Relaxed structures: KHO

Films of KHO with (010) faces were cut to different thicknesses. Each has the bulk's composition, and bare surfaces. The in-plane lattice was held at the bulk's, and all atoms relaxed.

KHO (P21/c), relaxed in r2SCAN:
{"group": "P2_1/c", "cell": {"a": 5.605, "b": 3.966, "c": 7.843, "beta": 110.8}, "sites": [["H", "4e", 0.4319, 0.1129, 0.233], ["K", "4e", 0.2203, 0.7486, 0.9306], ["O", "4e", 0.2889, 0.2308, 0.699]]}

KHO (P21/c), relaxed in PBEsol:
{"group": "P2_1/c", "cell": {"a": 5.489, "b": 3.934, "c": 7.848, "beta": 111.04}, "sites": [["H", "4e", 0.4417, 0.0993, 0.2354], ["K", "4e", 0.2208, 0.7489, 0.9303], ["O", "4e", 0.2997, 0.228, 0.7006]]}

KHO (P21/c), relaxed in r2SCAN+rVV10:
{"group": "P2_1/c", "cell": {"a": 5.532, "b": 3.947, "c": 7.776, "beta": 110.81}, "sites": [["H", "4e", 0.4347, 0.1073, 0.2337], ["K", "4e", 0.2214, 0.7487, 0.9308], ["O", "4e", 0.2915, 0.2323, 0.6994]]}

The (010) surface of KHO (P21/c), 3.9 Å film, relaxed in r2SCAN:
12
Lattice="5.6116 -0.0293 0 -2.7684 7.3384 0 0 0 16.1523" pbc="T T F"
H 0.001 0.219 5.305
O 0.002 0.282 6.264
K 2.808 0.379 6.459
H 0.023 4.716 6.976
O 0.027 5.292 7.746
K 2.833 5.378 7.851
K 0.01 1.931 8.301
O 2.816 2.017 8.406
H 2.82 2.593 9.176
K 0.035 6.93 9.694
O 2.842 7.027 9.888
H 2.842 7.09 10.848

The (010) surface of KHO (P21/c), 3.9 Å film, relaxed in PBEsol:
12
Lattice="5.4889 -0.0008 0 -2.6707 7.3245 0 0 0 16.1523" pbc="T T F"
H -0.001 0.261 5.282
O -0.002 0.309 6.252
K 2.743 0.414 6.457
H 0.079 4.726 6.96
O 0.065 5.333 7.718
K 2.813 5.436 7.833
K 0.005 1.887 8.32
O 2.753 1.99 8.434
H 2.739 2.598 9.192
K 0.075 6.909 9.695
O 2.821 7.015 9.901
H 2.82 7.063 10.87

The (010) surface of KHO (P21/c), 3.9 Å film, relaxed in r2SCAN+rVV10:
12
Lattice="5.5323 -0.0305 0 -2.7312 7.2851 0 0 0 16.1523" pbc="T T F"
H 0.002 0.2 5.316
O 0.002 0.276 6.275
K 2.769 0.378 6.478
H 0.02 4.668 6.952
O 0.024 5.217 7.742
K 2.791 5.302 7.86
K 0.01 1.953 8.293
O 2.777 2.037 8.41
H 2.781 2.587 9.2
K 0.032 6.877 9.674
O 2.799 6.979 9.877
H 2.799 7.054 10.836

The (010) surface of KHO (P21/c), 3.9 Å film, relaxed in HSE06:
12
Lattice="5.8817 0.0799 0 -2.7593 7.263 0 0 0 16.1523" pbc="T T F"
H -0.016 0.358 5.298
O -0.023 0.316 6.255
K 2.928 0.444 6.438
H 0.254 4.695 7.012
O 0.163 5.326 7.726
K 3.148 5.473 7.803
K -0.026 1.87 8.349
O 2.959 2.017 8.426
H 2.869 2.648 9.14
K 0.194 6.899 9.714
O 3.145 7.027 9.897
H 3.139 6.985 10.854

The (010) surface of KHO (P21/c), 5.9 Å film, relaxed in r2SCAN:
18
Lattice="5.6116 -0.0293 0 -2.7684 7.3384 0 0 0 18.1193" pbc="T T F"
H -1.798 6.383 6.324
K 0.496 2.248 6.854
O -1.93 6.735 7.21
O 3.162 2.156 7.28
K 0.98 6.937 7.371
H -0.412 4.939 7.89
H 3.637 1.949 8.099
O 0.294 4.477 8.355
K 2.89 4.376 8.63
K 1.469 0.721 9.489
O 4.484 0.793 9.764
H -0.553 5.633 10.02
H 3.778 1.255 10.229
K -0.442 3.282 10.748
O -1.028 5.84 10.839
O 2.26 3.051 10.909
K 1.917 5.903 11.265
H 2.392 2.7 11.795

The (010) surface of KHO (P21/c), 5.9 Å film, relaxed in PBEsol:
18
Lattice="5.4889 -0.0008 0 -2.6707 7.3245 0 0 0 18.1193" pbc="T T F"
H -1.646 6.111 6.352
K 0.355 2.51 7.028
O 3.029 2.155 7.221
K 1.107 6.951 7.229
O -1.715 6.434 7.266
H 3.482 1.877 8.054
H -0.408 5.229 8.08
O 0.288 4.706 8.552
K 2.873 4.267 8.725
K 1.464 0.605 9.394
O 4.367 1.043 9.568
H 3.672 1.566 10.039
H -0.598 5.539 10.065
O 2.365 2.771 10.853
K -0.303 3.289 10.89
O -1.051 5.818 10.899
K 1.764 6.172 11.091
H 2.434 2.448 11.767

The (010) surface of KHO (P21/c), 5.9 Å film, relaxed in r2SCAN+rVV10:
18
Lattice="5.5323 -0.0305 0 -2.7312 7.2851 0 0 0 18.1193" pbc="T T F"
H -1.773 6.294 6.316
K 0.47 2.253 6.861
O -1.88 6.66 7.201
O 3.118 2.152 7.281
K 0.97 6.882 7.351
H -0.42 4.928 7.91
H 3.591 1.934 8.1
O 0.275 4.458 8.387
K 2.854 4.343 8.668
K 1.454 0.716 9.451
O 4.407 0.8 9.732
H -0.541 5.592 10.019
H 3.712 1.27 10.209
K -0.431 3.255 10.768
O -1.013 5.81 10.839
O 2.252 3.002 10.918
K 1.871 5.88 11.259
H 2.359 2.636 11.803

The (010) surface of KHO (P21/c), 5.9 Å film, relaxed in HSE06:
18
Lattice="5.8817 0.0799 0 -2.7593 7.263 0 0 0 18.1193" pbc="T T F"
H -1.709 6.366 6.358
K 0.667 2.238 6.791
O -1.971 6.715 7.212
O 3.281 2.172 7.273
K 1.226 6.933 7.396
H -0.329 4.931 7.894
H 3.804 2.004 8.066
O 0.418 4.461 8.275
K 3.066 4.407 8.576
K 1.504 0.735 9.543
O 4.738 0.869 9.844
H -0.516 5.596 10.054
H 3.992 1.339 10.226
K -0.335 3.261 10.723
O -1.04 5.763 10.846
O 2.35 3.124 10.907
K 2.229 5.909 11.328
H 2.612 2.774 11.761

The (010) surface of KHO (P21/c), 7.9 Å film, relaxed in r2SCAN:
24
Lattice="5.6116 -0.0293 0 -2.7684 7.3384 0 0 0 20.0862" pbc="T T F"
H -1.916 5.444 6.423
K 0.018 3.092 7.129
K 1.125 6.958 7.102
O 2.438 2.271 7.171
O -1.747 5.969 7.212
H 3.198 2.031 7.721
H -0.424 5.351 8.435
K 1.415 0.487 9.043
O 4.592 1.417 8.986
O 0.302 5.128 9.044
K 2.798 4.202 9.073
H 3.883 1.69 9.593
H -1.04 5.619 10.493
O 2.541 2.181 11.042
K 0.045 3.108 11.013
K 1.428 6.822 11.043
O -1.749 5.892 11.1
H 3.268 1.958 11.651
H -0.354 5.278 12.365
O 4.59 1.341 12.875
O 0.405 5.038 12.916
K 1.718 0.351 12.984
K 2.825 4.217 12.957
H 4.759 1.865 13.663

The (010) surface of KHO (P21/c), 7.9 Å film, relaxed in PBEsol:
24
Lattice="5.4889 -0.0008 0 -2.6707 7.3245 0 0 0 20.0862" pbc="T T F"
H -1.808 5.477 6.419
K 1.122 6.996 7.113
O 2.453 2.265 7.195
K 0.029 3.052 7.157
O -1.677 5.998 7.228
H 3.178 2.016 7.819
H -0.441 5.373 8.37
O 4.448 1.448 9.031
O 0.26 5.124 9.032
K 1.385 0.512 9.072
K 2.758 4.217 9.056
H 3.765 1.732 9.697
H -0.947 5.591 10.389
K 0.06 3.107 11.03
K 1.434 6.811 11.014
O 2.558 2.2 11.054
O -1.63 5.876 11.055
H 3.259 1.95 11.716
H -0.36 5.307 12.267
O 4.496 1.326 12.858
K 2.789 4.272 12.929
O 0.365 5.059 12.891
K 1.696 0.328 12.973
H 4.626 1.847 13.667

The (010) surface of KHO (P21/c), 7.9 Å film, relaxed in r2SCAN+rVV10:
24
Lattice="5.5323 -0.0305 0 -2.7312 7.2851 0 0 0 20.0862" pbc="T T F"
H -1.918 5.351 6.452
K -0.004 3.072 7.121
K 1.106 6.904 7.089
O 2.428 2.275 7.162
O -1.712 5.922 7.199
H 3.164 2.015 7.737
H -0.431 5.313 8.425
K 1.408 0.484 9.042
O 4.514 1.395 8.994
K 2.763 4.172 9.089
O 0.282 5.089 9.053
H 3.816 1.675 9.614
H -1.015 5.58 10.472
O 2.519 2.166 11.034
K 0.038 3.083 10.997
K 1.393 6.77 11.044
O -1.712 5.86 11.092
H 3.232 1.941 11.662
H -0.363 5.24 12.349
O 4.513 1.333 12.887
O 0.373 4.98 12.925
K 1.695 0.351 12.998
K 2.805 4.183 12.965
H 4.719 1.904 13.635

The (010) surface of KHO (P21/c), 9.8 Å film, relaxed in r2SCAN:
30
Lattice="5.6116 -0.0293 0 -2.7684 7.3384 0 0 0 22.0531" pbc="T T F"
H -1.821 5.421 6.426
K 0.137 3.052 7.133
K 1.209 6.961 7.083
O 2.58 2.25 7.153
O -1.653 5.969 7.198
H 3.319 2.019 7.736
H -0.331 5.336 8.416
K 1.508 0.47 9.034
O 4.703 1.392 9.016
O 0.395 5.105 9.026
K 2.89 4.2 9.062
H 3.963 1.676 9.583
H -0.934 5.613 10.471
O 2.588 2.182 10.923
K 0.062 3.145 11.025
K 1.483 6.799 11.028
O -1.602 5.866 11.13
H 3.256 1.929 11.582
H -0.227 5.36 12.471
K 1.469 0.546 12.991
O 4.585 1.421 13.027
K 2.929 4.125 13.019
O 0.513 5.076 13.037
H 3.859 1.652 13.637
H -0.871 5.702 14.318
O 2.537 2.286 14.855
O -1.61 5.934 14.9
K 1.559 6.706 14.921
K -0.212 3.306 14.97
H 2.369 1.737 15.627

The (010) surface of KHO (P21/c), 9.8 Å film, relaxed in PBEsol:
30
Lattice="5.4889 -0.0008 0 -2.6707 7.3245 0 0 0 22.0531" pbc="T T F"
H -1.711 5.435 6.431
K 1.212 6.987 7.105
O 2.575 2.252 7.187
K 0.137 3.026 7.163
O -1.571 5.977 7.225
H 3.287 2.003 7.825
H -0.343 5.356 8.372
O 4.558 1.42 9.05
O 0.355 5.106 9.038
K 1.475 0.488 9.07
K 2.846 4.211 9.061
H 3.839 1.71 9.677
H -0.841 5.586 10.407
O 2.6 2.187 10.932
K 0.071 3.14 11.024
K 1.48 6.802 11.029
O -1.48 5.849 11.121
H 3.239 1.924 11.646
H -0.241 5.373 12.376
K 1.437 0.55 12.992
O 4.435 1.444 13.015
K 2.884 4.15 12.983
O 0.478 5.082 13.003
H 3.737 1.693 13.681
H -0.793 5.665 14.228
O 2.509 2.315 14.829
K -0.197 3.325 14.948
O -1.505 5.914 14.866
K 1.546 6.688 14.891
H 2.369 1.773 15.622

The (010) surface of KHO (P21/c), 9.8 Å film, relaxed in r2SCAN+rVV10:
30
Lattice="5.5323 -0.0305 0 -2.7312 7.2851 0 0 0 22.0531" pbc="T T F"
H -1.823 5.329 6.456
O 2.565 2.256 7.149
K 0.114 3.041 7.128
K 1.194 6.907 7.074
O -1.62 5.919 7.189
H 3.283 2.006 7.75
H -0.337 5.302 8.41
K 1.501 0.47 9.033
O 4.626 1.376 9.024
O 0.375 5.073 9.038
K 2.854 4.173 9.082
H 3.897 1.666 9.605
H -0.908 5.571 10.456
O 2.565 2.171 10.929
K 0.054 3.121 11.024
K 1.455 6.749 11.029
O -1.567 5.829 11.124
H 3.224 1.913 11.598
H -0.235 5.324 12.448
K 1.453 0.546 12.971
O 4.507 1.416 13.015
K 2.901 4.097 13.02
O 0.494 5.034 13.029
H 3.795 1.644 13.643
H -0.849 5.664 14.303
O 2.512 2.262 14.864
O -1.567 5.914 14.904
K 1.514 6.669 14.926
K -0.207 3.28 14.979
H 2.308 1.671 15.597
